Relaxed structures: Ca3P2

A uniaxial stress strained Ca3P2 along [11-20]. Positive strain is tensile. The atoms and the rest of the lattice relaxed, so that the only stress is the imposed one.

Ca3P2 (P-3m1), relaxed in LDA (SIESTA):
{"group": "P-3m1", "cell": {"a": 4.735, "c": 6.209}, "sites": [["Ca", "1a", 0, 0, 0], ["Ca", "2d", "1/3", "2/3", 0.3172], ["P", "2d", "1/3", "2/3", 0.7834]]}

Ca3P2 (P-3m1), -2% uniaxial strain along [11-20], relaxed in PBEsol (VASP):
{"group": "C2/m", "cell": {"a": 8.12, "b": 4.615, "c": 6.801, "beta": 90.27}, "sites": [["Ca", "2a", 0, 0, 0], ["Ca", "4i", 0.1659, 0.5, 0.6641], ["P", "4i", 0.1653, 0.5, 0.2254]]}

Ca3P2 (P-3m1), -2% uniaxial strain along [11-20], relaxed in LDA (SIESTA):
{"group": "C2/m", "cell": {"a": 8.179, "b": 4.639, "c": 6.385, "beta": 90.28}, "sites": [["Ca", "2a", 0, 0, 0], ["Ca", "4i", 0.1658, 0.5, 0.6757], ["P", "4i", 0.1654, 0.5, 0.219]]}

Ca3P2 (P-3m1), -1% uniaxial strain along [11-20], relaxed in PBEsol (VASP):
{"group": "C2/m", "cell": {"a": 8.131, "b": 4.662, "c": 6.703, "beta": 90.12}, "sites": [["Ca", "2a", 0, 0, 0], ["Ca", "4i", 0.1663, 0.5, 0.6672], ["P", "4i", 0.1661, 0.5, 0.2241]]}

Ca3P2 (P-3m1), -1% uniaxial strain along [11-20], relaxed in LDA (SIESTA):
{"group": "C2/m", "cell": {"a": 8.196, "b": 4.686, "c": 6.288, "beta": 90.16}, "sites": [["Ca", "2a", 0, 0, 0], ["Ca", "4i", 0.1662, 0.5, 0.6796], ["P", "4i", 0.166, 0.5, 0.2177]]}

Ca3P2 (P-3m1), +1% uniaxial strain along [11-20], relaxed in PBEsol (VASP):
{"group": "C2/m", "cell": {"a": 8.195, "b": 4.756, "c": 6.447, "beta": 90.09}, "sites": [["Ca", "2a", 0, 0, 0], ["Ca", "4i", 0.1669, 0.5, 0.3238], ["P", "4i", 0.1671, 0.5, 0.7798]]}

Ca3P2 (P-3m1), +1% uniaxial strain along [11-20], relaxed in LDA (SIESTA):
{"group": "C2/m", "cell": {"a": 8.192, "b": 4.781, "c": 6.161, "beta": 90.18}, "sites": [["Ca", "2a", 0, 0, 0], ["Ca", "4i", 0.1671, 0.5, 0.3151], ["P", "4i", 0.1674, 0.5, 0.7839]]}

Ca3P2 (P-3m1), +2% uniaxial strain along [11-20], relaxed in PBEsol (VASP):
{"group": "C2/m", "cell": {"a": 8.217, "b": 4.803, "c": 6.345, "beta": 90.21}, "sites": [["Ca", "2a", 0, 0, 0], ["Ca", "4i", 0.1671, 0.5, 0.3199], ["P", "4i", 0.1677, 0.5, 0.7814]]}

Ca3P2 (P-3m1), +2% uniaxial strain along [11-20], relaxed in LDA (SIESTA):
{"group": "C2/m", "cell": {"a": 8.182, "b": 4.828, "c": 6.116, "beta": 90.37}, "sites": [["Ca", "2a", 0, 0, 0], ["Ca", "4i", 0.1675, 0.5, 0.3132], ["P", "4i", 0.1682, 0.5, 0.7844]]}

Ca3P2 (P-3m1), +2% uniaxial strain along [11-20], other dimensions held, relaxed in PBEsol (VASP):
{"group": "C2/m", "cell": {"a": 8.156, "b": 4.803, "c": 6.583, "beta": 90.0}, "sites": [["Ca", "2a", 0, 0, 0], ["Ca", "4i", 0.1671, 0.5, 0.6729], ["P", "4i", 0.1685, 0.5, 0.2229]]}

Ca3P2 (P-3m1), +2% uniaxial strain along [11-20], other dimensions held, relaxed in LDA (SIESTA):
{"group": "C2/m", "cell": {"a": 8.198, "b": 4.828, "c": 6.216, "beta": 90.0}, "sites": [["Ca", "2a", 0, 0, 0], ["Ca", "4i", 0.167, 0.5, 0.6843], ["P", "4i", 0.1684, 0.5, 0.2171]]}
